Relaxed structures: Sb2Te3

Hydrostatic pressure was applied to Sb2Te3. The atoms and the lattice relaxed at each pressure.

Sb2Te3 (C2/m), unstable to distortion according to a learned potential, relaxed in PBE+D3(BJ) (GPAW):
{"group": "C2/m", "cell": {"a": 15.122, "b": 4.233, "c": 9.601, "beta": 94.65}, "sites": [["Sb", "4i", 0.0201, 0, 0.7891], ["Sb", "4i", 0.2291, 0, 0.1959], ["Te", "4i", 0.0738, 0.5, 0.3723], ["Te", "4i", 0.1342, 0.5, 0.9952], ["Te", "4i", 0.1726, 0, 0.6276]]}

Sb2Te3 (C2/m), at 0.5 GPa, relaxed in PBE+D3(BJ) (GPAW):
{"group": "C2/m", "cell": {"a": 15.059, "b": 4.221, "c": 9.521, "beta": 94.44}, "sites": [["Sb", "4i", 0.0203, 0, 0.7901], ["Sb", "4i", 0.2283, 0, 0.1977], ["Te", "4i", 0.0737, 0.5, 0.3731], ["Te", "4i", 0.1341, 0.5, 0.9953], ["Te", "4i", 0.1729, 0, 0.6255]]}

Sb2Te3 (C2/m), at 1 GPa, relaxed in PBE+D3(BJ) (GPAW):
{"group": "C2/m", "cell": {"a": 15.008, "b": 4.209, "c": 9.45, "beta": 94.26}, "sites": [["Sb", "4i", 0.0204, 0, 0.7913], ["Sb", "4i", 0.2276, 0, 0.1994], ["Te", "4i", 0.0736, 0.5, 0.3737], ["Te", "4i", 0.134, 0.5, 0.9954], ["Te", "4i", 0.173, 0, 0.6236]]}

Sb2Te3 (C2/m), at 1.5 GPa, relaxed in PBE+D3(BJ) (GPAW):
{"group": "C2/m", "cell": {"a": 14.956, "b": 4.197, "c": 9.389, "beta": 94.08}, "sites": [["Sb", "4i", 0.0205, 0, 0.7924], ["Sb", "4i", 0.2271, 0, 0.2008], ["Te", "4i", 0.0734, 0.5, 0.374], ["Te", "4i", 0.1339, 0.5, 0.9956], ["Te", "4i", 0.1731, 0, 0.6222]]}
